Monoclinic Ge3C from first principles

Ge3C was built from Ge3Si (C2/m; itself made from Ge by substitution) by replacing Si by C.

PBEsol: plane-wave DFT, gave the structure
PET-MAD-S 1.6: machine-learned potential, relaxed for itself

Computing times, on virtual CPUs of a shared Intel Xeon (Granite Rapids) server
Method | k-points | One run
PBEsol | 10×7×10 | 4.1 min on 1 CPU
r2SCAN | 10×7×10 | 4.2 min on 1 CPU
PET-MAD-S 1.6 | n/a | under 1 s on 1 CPU
One run is the wall time to compute the 8-atom cell from scratch, at fixed geometry with those k-points, plus any analysis of its bands, orbitals and charges, which differs between methods.

An atom moved by 0.9 Å as the cell relaxed, so its bonds may not be those that it was built with. The cell's proportions changed by 53% as it relaxed. A machine-learned potential finds that this structure, once disturbed, distorts and gains at least 25 meV per atom. The density of states is a broadened average over interpolated bands, and can be 20% or more from the value at the Fermi level itself. PBEsol: This metal's shear constants change too much with the k-mesh or smearing to give. The formation energy's elemental references include diamond-cubic C.

Method | Formation energy (eV/atom) | Volume per atom (Å³) | Bulk modulus (GPa) | Density of states at E_F (states/eV per atom)
PBEsol | 0.481 | 16.51 | n/a | 0.32
PET-MAD-S 1.6 | 0.584 | 16.85 | 68 | n/a

It has no band gap in PBEsol, and the states at the Fermi level are mainly Ge p. The tight-binding model GFN1-xTB disagrees on the bulk modulus, giving 87 GPa.

At 0 K, PET-MAD-S 1.6 finds it unstable, with imaginary vibration in a supercell of 64 atoms (down to 139i cm⁻¹). In PBEsol it is unstable against its elements.

The crystal is monoclinic (C2/m). Its primitive cell in extended XYZ format, in Å:
8
Lattice="0 3.003 0 -4.2412 0 5.9708 3.796 -1.5015 5.0291" pbc="T T T"
C -2.103 0 3.719
C 1.658 1.502 7.281
Ge 2.413 0 3.8
Ge -3.001 1.502 4.66
Ge -0.174 0 4.394
Ge -0.271 1.502 6.606
Ge 2.556 0 6.34
Ge -2.858 1.502 7.2